Relaxed structures: Sr3ZrTi2O9

Biaxial strain was applied to Sr3ZrTi2O9 in the (001) plane. Positive strain is tensile. The atoms and the rest of the lattice relaxed, so that the only stress is the imposed one.

Sr3ZrTi2O9 (P4/mmm), -3% biaxial strain in the (001) plane, relaxed in PBE (VASP):
{"group": "P4/mmm", "cell": {"a": 3.918, "c": 12.235}, "sites": [["O", "1c", 0.5, 0.5, 0], ["O", "2e", 0, 0.5, 0.5], ["O", "2h", 0.5, 0.5, 0.3231], ["O", "4i", 0, 0.5, 0.1621], ["Sr", "1a", 0, 0, 0], ["Sr", "2g", 0, 0, 0.3212], ["Ti", "2h", 0.5, 0.5, 0.1624], ["Zr", "1d", 0.5, 0.5, 0.5]]}

Sr3ZrTi2O9 (P4/mmm), -1.5% biaxial strain in the (001) plane, relaxed in PBE (VASP):
{"group": "P4/mmm", "cell": {"a": 3.978, "c": 12.121}, "sites": [["O", "1c", 0.5, 0.5, 0], ["O", "2e", 0, 0.5, 0.5], ["O", "2h", 0.5, 0.5, 0.323], ["O", "4i", 0, 0.5, 0.1621], ["Sr", "1a", 0, 0, 0], ["Sr", "2g", 0, 0, 0.3209], ["Ti", "2h", 0.5, 0.5, 0.1624], ["Zr", "1d", 0.5, 0.5, 0.5]]}

Sr3ZrTi2O9 (P4/mmm), +1.5% biaxial strain in the (001) plane, relaxed in PBE (VASP):
{"group": "P4/mmm", "cell": {"a": 4.099, "c": 11.925}, "sites": [["O", "1c", 0.5, 0.5, 0], ["O", "2e", 0, 0.5, 0.5], ["O", "2h", 0.5, 0.5, 0.3229], ["O", "4i", 0, 0.5, 0.1622], ["Sr", "1a", 0, 0, 0], ["Sr", "2g", 0, 0, 0.3205], ["Ti", "2h", 0.5, 0.5, 0.1624], ["Zr", "1d", 0.5, 0.5, 0.5]]}

Sr3ZrTi2O9 (P4/mmm), +3% biaxial strain in the (001) plane, relaxed in PBE (VASP):
{"group": "P4/mmm", "cell": {"a": 4.16, "c": 11.841}, "sites": [["O", "1c", 0.5, 0.5, 0], ["O", "2e", 0, 0.5, 0.5], ["O", "2h", 0.5, 0.5, 0.3229], ["O", "4i", 0, 0.5, 0.1623], ["Sr", "1a", 0, 0, 0], ["Sr", "2g", 0, 0, 0.3204], ["Ti", "2h", 0.5, 0.5, 0.1625], ["Zr", "1d", 0.5, 0.5, 0.5]]}

Sr3ZrTi2O9 (P4/mmm), +3% biaxial strain in the (001) plane, other dimensions held, relaxed in PBE (VASP):
{"group": "P4/mmm", "cell": {"a": 4.16, "c": 12.017}, "sites": [["O", "1c", 0.5, 0.5, 0], ["O", "2e", 0, 0.5, 0.5], ["O", "2h", 0.5, 0.5, 0.3226], ["O", "4i", 0, 0.5, 0.1622], ["Sr", "1a", 0, 0, 0], ["Sr", "2g", 0, 0, 0.3196], ["Ti", "2h", 0.5, 0.5, 0.1625], ["Zr", "1d", 0.5, 0.5, 0.5]]}
